Computed properties of Pb5Sb2OTe (P4/mmm)

Pb5Sb2OTe was modelled from Ba5Sb2OSe (P4/mmm) by replacing Se by Te, then replacing Ba by Pb.

r2SCAN: meta-GGA DFT (our DFT code), gave the structure
HSE06: hybrid DFT (our DFT code), relaxed for itself
PBEsol: plane-wave DFT (our DFT code), relaxed for itself
SevenNet-0: machine-learned potential, relaxed for itself

Computing times, on virtual CPUs of a shared AMD EPYC server
Method | k-points | One run
r2SCAN (our DFT code) | 7×7×3 | 43 s on 1 CPU
r2SCAN (VASP) | 7×7×3 | not given
PBEsol (our DFT code) | 7×7×3 | 31 s on 1 CPU
r2SCAN+rVV10 (our DFT code) | 7×7×3 | 24 s on 1 CPU
HSE06 (our DFT code) | 7×7×3 | 32 s on 8 CPUs
SevenNet-0 | n/a | under 1 s on 1 CPU
One run is the wall time to compute the 9-atom cell from scratch, at fixed geometry with those k-points, plus any analysis of its bands, orbitals and charges, which differs between methods.

A machine-learned potential finds that this structure, once disturbed, distorts and gains at least 15 meV per atom. HSE06 tends to make a metal's bands too wide and its moments too large, so a GGA is often nearer to measurement. The density of states is a broadened average over interpolated bands, and can be 20% or more from the value at the Fermi level itself.

The crystal is tetragonal (P4/mmm). Its primitive cell in fractional coordinates:
a, b, c = 4.856, 4.856, 11.614 Å; α, β, γ = 90°, 90°, 90°
O 0.5 0.5 0.5
Te 0.5 0.5 0
Sb 0 0 0.2904
Sb 0 0 0.7096
Pb 0 0 0
Pb 0 0.5 0.5
Pb 0.5 0 0.5
Pb 0.5 0.5 0.2678
Pb 0.5 0.5 0.7322

Property | r2SCAN | HSE06 | PBEsol | SevenNet-0
Formation energy (eV/atom) | −0.302 | −0.222 | −0.235 | −0.193
Volume per atom (Å³) | 30.44 | 30.19 | 29.40 | 30.98
Bulk modulus (GPa) | n/a | n/a | 51 | n/a
Density of states at E_F (states/eV per atom) | 0.11 | 0.10 | 0.18 | n/a
Shear modulus (GPa) | n/a | n/a | 21 | n/a
Debye temperature from elasticity (K) | n/a | n/a | 164 | n/a
Highest phonon at Γ (cm⁻¹) | 154 | 156 | 184 | 125

It has no band gap in r2SCAN, and the states at the Fermi level are mainly Sb p and Pb p. It has none in HSE06 either.

At 0 K, r2SCAN finds it unstable, with imaginary vibration at the zone centre (down to 125i cm⁻¹).